Cubic Zn3GaN4 from first principles

This crystal was built from CoN (F-43m) by replacing Co by Zn, then replacing 25% of the Zn by Ga in an ordered pattern.

We optimised the atoms and lattice with plane-wave r2SCAN in our DFT code, keeping the symmetry. For comparison we relaxed it with the hybrid HSE06 (our DFT code) and PBEsol (our DFT code).

Computing times, on virtual CPUs of a shared AMD EPYC server
Method | k-points | One run
r2SCAN (our DFT code) | 8×8×8 | 28 s on 1 CPU
r2SCAN (VASP) | 8×8×8 | not given
PBEsol (our DFT code) | 8×8×8 | 28 s on 1 CPU
MS2 (GPAW) | 8×8×8 | not given
HSE06 (our DFT code) | 8×8×8 | 59 s on 6 CPUs
RPA@r2SCAN (VASP) | n/a | not given
One run is the wall time to compute the 8-atom cell from scratch, at fixed geometry with those k-points, plus any analysis of its bands, orbitals and charges, which differs between methods. The RPA's time for a cell covers about twenty starts of its program, on the primitive cell and several k-meshes, which count as one run.

HSE06 tends to make a metal's bands too wide and its moments too large, so a GGA is often nearer to measurement. The density of states is a broadened average over interpolated bands, and can be 20% or more from the value at the Fermi level itself.

The crystal is cubic (P-43m). Its primitive cell in fractional coordinates:
a, b, c = 4.526, 4.526, 4.526 Å; α, β, γ = 90°, 90°, 90°
N 0.7553 0.2447 0.2447
N 0.7553 0.7553 0.7553
N 0.2447 0.2447 0.7553
N 0.2447 0.7553 0.2447
Ga 0 0 0
Zn 0 0.5 0.5
Zn 0.5 0 0.5
Zn 0.5 0.5 0

At 0 K, r2SCAN finds no imaginary vibration at the zone centre. In r2SCAN it is unstable against its elements. The RPA's numerical error is about 5 meV per atom in a crystal with a clear gap and 15 in one without, or at times three times that, so it doesn't resolve smaller differences. In RPA@r2SCAN (VASP), at the r2SCAN geometry, this crystal's formation energy from the elements is 0.379 eV/atom, and its energy of mixing from ZnN and GaN in the F-43m structure is −1.2 meV/atom.

Formation energy (eV/atom): r2SCAN gives 0.242, HSE06 gives 0.541, PBEsol gives 0.265
Volume per atom (Å³): r2SCAN gives 11.59, HSE06 gives 11.79, PBEsol gives 11.50
Bulk modulus (GPa): HSE06 gives 147, PBEsol gives 156
Density of states within 0.4 eV of E_F (states/eV per atom): r2SCAN gives 0.59, HSE06 gives 0.48, PBEsol gives 0.60
Shear modulus (GPa): HSE06 gives 36, PBEsol gives 43
Debye temperature from elasticity (K): HSE06 gives 372, PBEsol gives 404

It has no band gap in r2SCAN, and the states at the Fermi level are mainly N p. It has none in HSE06 either. Local-orbital PBEsol in the program SIESTA disagrees on the formation energy, giving 0.015 eV/atom.